Relaxed structures: Li2CaSiO4

In Li2CaSiO4, one Si atom in 4 was replaced by Al or Ge. All runs used one cell of 32 atoms, in which the atoms and the lattice relaxed.

Ge substituting for Si in Li2CaSiO4 (I-42m), 1 in 4, relaxed in PBEsol:
{"group": "I-4m2", "cell": {"a": 7.137, "c": 12.962}, "sites": [["Ca", "4e", 0, 0, 0.2505], ["Ca", "4f", 0, 0.5, 0.0013], ["Ge", "2a", 0, 0, 0], ["Li", "16j", 0.2468, 0.2484, 0.6271], ["O", "8i", 0, 0.1909, 0.4282], ["O", "8i", 0, 0.204, 0.9234], ["O", "8i", 0, 0.3067, 0.6801], ["O", "8i", 0, 0.3086, 0.1784], ["Si", "2b", 0, 0, 0.5], ["Si", "2c", 0, 0.5, 0.25], ["Si", "2d", 0, 0.5, 0.75]]}
